Relaxed structures: CoSb3

One point defect at a time was put into CoSb3: Co vacancy; Sb-on-Co antisite; Sb vacancy. The perfect cell has 32 atoms. Its lattice was held, and the atoms relaxed.

A neutral Co vacancy in CoSb3 (Im-3), 32-atom cell, relaxed in r2SCAN (VASP):
{"group": "R-3", "cell": {"a": 12.801, "c": 15.678}, "sites": [["Co", "3b", 0, 0, 0.5], ["Co", "9d", 0, 0.5, 0.5], ["Co", "9e", 0, 0.5, 0], ["Sb", "18f", 0.0046, 0.169, 0.5859], ["Sb", "18f", 0.0054, 0.1708, 0.082], ["Sb", "18f", 0.056, 0.6088, 0.8584], ["Sb", "18f", 0.0568, 0.7839, 0.6924]]}

A neutral Co vacancy in CoSb3 (Im-3), 32-atom cell, relaxed in PBEsol (VASP):
{"group": "R-3", "cell": {"a": 12.703, "c": 15.558}, "sites": [["Co", "3b", 0, 0, 0.5], ["Co", "9d", 0, 0.5, 0.5], ["Co", "9e", 0, 0.5, 0], ["Sb", "18f", 0.0036, 0.1671, 0.0823], ["Sb", "18f", 0.0038, 0.1681, 0.5858], ["Sb", "18f", 0.0563, 0.6096, 0.8593], ["Sb", "18f", 0.0565, 0.783, 0.693]]}

A neutral Sb-on-Co antisite in CoSb3 (Im-3), 32-atom cell, relaxed in r2SCAN (VASP):
{"group": "R-3", "cell": {"a": 12.801, "c": 15.678}, "sites": [["Co", "3b", 0, 0, 0.5], ["Co", "9d", 0, 0.5, 0.5], ["Co", "9e", 0, 0.5, 0], ["Sb", "3a", 0, 0, 0], ["Sb", "18f", 0.0042, 0.1681, 0.5862], ["Sb", "18f", 0.0121, 0.1972, 0.091], ["Sb", "18f", 0.0547, 0.7869, 0.6946], ["Sb", "18f", 0.0554, 0.6076, 0.8593]]}

A neutral Sb-on-Co antisite in CoSb3 (Im-3), 32-atom cell, relaxed in PBEsol (VASP):
{"group": "R-3", "cell": {"a": 12.703, "c": 15.558}, "sites": [["Co", "3b", 0, 0, 0.5], ["Co", "9d", 0, 0.5, 0.5], ["Co", "9e", 0, 0.5, 0], ["Sb", "3a", 0, 0, 0], ["Sb", "18f", 0.0032, 0.1674, 0.586], ["Sb", "18f", 0.0119, 0.1978, 0.0901], ["Sb", "18f", 0.0536, 0.7872, 0.6959], ["Sb", "18f", 0.0559, 0.6083, 0.8598]]}

A neutral Sb vacancy in CoSb3 (Im-3), 32-atom cell, spin-polarized, relaxed in r2SCAN (VASP):
31
Lattice="0 0 -9.0517 9.0517 0 0 0 -9.0517 0" pbc="T T T"
Sb 1.438 -6.044 -9.05
Sb 7.599 -6.019 -9.03
Sb 1.438 -3.008 -9.05
Sb 7.599 -3.033 -9.03
Sb 2.973 0 -7.853
Sb 5.979 0 -7.578
Sb 4.51 -5.975 -7.528
Sb 4.51 -3.077 -7.528
Co 2.259 -6.804 -6.785
Co 6.774 -6.785 -6.774
Co 6.774 -2.267 -6.774
Co 2.259 -2.247 -6.785
Sb 9.049 -7.61 -6.05
Sb 9.049 -1.442 -6.05
Sb 1.483 -4.526 -5.979
Sb 7.53 -4.526 -5.951
Sb 3.079 -7.563 -4.516
Sb 5.955 -7.553 -4.514
Sb 3.079 -1.489 -4.516
Sb 5.955 -1.498 -4.514
Sb 1.473 -4.526 -3.112
Sb 7.54 -4.526 -3.069
Sb 0.02 -7.604 -3.045
Sb 0.02 -1.448 -3.045
Co 2.238 -6.738 -2.279
Co 2.238 -2.314 -2.279
Co 6.79 -6.812 -2.244
Co 6.79 -2.24 -2.244
Sb 4.506 -6.026 -1.471
Sb 4.506 -3.026 -1.471
Sb 6.402 0 -1.363

A neutral Sb vacancy in CoSb3 (Im-3), 32-atom cell, spin-polarized, relaxed in PBEsol (VASP) (doubtful):
31
Lattice="0 0 -8.9825 8.9825 0 0 0 -8.9825 0" pbc="T T T"
Sb 7.527 -5.983 -8.961
Sb 7.527 -3 -8.961
Sb 2.939 0 -7.833
Sb 4.478 -5.942 -7.462
Sb 4.478 -3.041 -7.462
Sb 5.923 0 -7.496
Co 2.243 -6.752 -6.737
Co 6.726 -6.732 -6.718
Co 6.726 -2.251 -6.718
Co 2.243 -2.23 -6.737
Sb 0.001 -7.544 -6.013
Sb 1.505 -4.491 -5.953
Sb 0.001 -1.439 -6.013
Sb 7.475 -4.491 -5.912
Sb 3.04 -7.494 -4.483
Sb 5.921 -7.487 -4.476
Sb 3.04 -1.488 -4.483
Sb 5.921 -1.496 -4.476
Sb 1.482 -4.491 -3.062
Sb 0.02 -7.533 -3.01
Sb 7.459 -4.491 -3.025
Sb 0.02 -1.45 -3.01
Co 2.225 -6.68 -2.262
Co 2.225 -2.302 -2.262
Co 6.736 -6.753 -2.228
Co 6.736 -2.229 -2.228
Sb 4.466 -5.995 -1.469
Sb 4.466 -2.988 -1.469
Sb 6.35 0 -1.351
Sb 1.434 -6.006 -0.005
Sb 1.434 -2.977 -0.005
